Computed properties of PdCdHgAl (Pm)

This crystal was modelled from NiCd2Al (Pm; itself made from AuAl by substitution) by replacing Ni by Pd, then replacing 50% of the Cd by Hg in an ordered pattern.

The geometry is from PBEsol (Quantum ESPRESSO, 45 Ry cutoff) under symmetry constraints. Values from the machine-learned potential MACE-MPA-0 follow a separate relaxation.

Computing times, on virtual CPUs of a shared server
Method | k-points | One run
PBEsol (Quantum ESPRESSO) | 6×12×6 | 2.8 min on 8 CPUs
r2SCAN (VASP) | 6×12×6 | not given
MACE-MPA-0 | n/a | under 1 s on 1 CPU
One run is the wall time to compute the 8-atom cell from scratch, at fixed geometry with those k-points, plus any analysis of its bands, orbitals and charges, which differs between methods.

The density of states is a broadened average over interpolated bands, and can be 20% or more from the value at the Fermi level itself. The k-mesh alone can make changes of about 3% in the density of states, so its trend here is hardly resolved.

The crystal is monoclinic (Pm). Its primitive cell in extended XYZ format, in Å:
8
Lattice="6.6506 0 -0.2445 0 3.2341 0 -0.4136 0 6.8606" pbc="T T T"
Al 3.504 1.617 5.499
Al 3.409 0 1.094
Pd 4.005 0 3.621
Pd 5.064 0 6.553
Hg 5.735 1.617 1.99
Hg 1.321 1.617 0.066
Cd 0.041 0 4.611
Cd 1.869 1.617 3.031

Method | Formation energy (eV/atom) | Volume per atom (Å³) | Bulk modulus (GPa) | Density of states within 0.4 eV of E_F (states/eV per atom)
PBEsol | −0.260 | 18.40 | n/a | 0.33
MACE-MPA-0 | −0.225 | 19.67 | 53 | n/a

It has no band gap in PBEsol.

At 0 K, MACE-MPA-0 finds no imaginary vibration in a supercell of 16 atoms. Its PBEsol energy of mixing from PdCd2Al and PdHg2Al in the Pm structure is −10 meV/atom.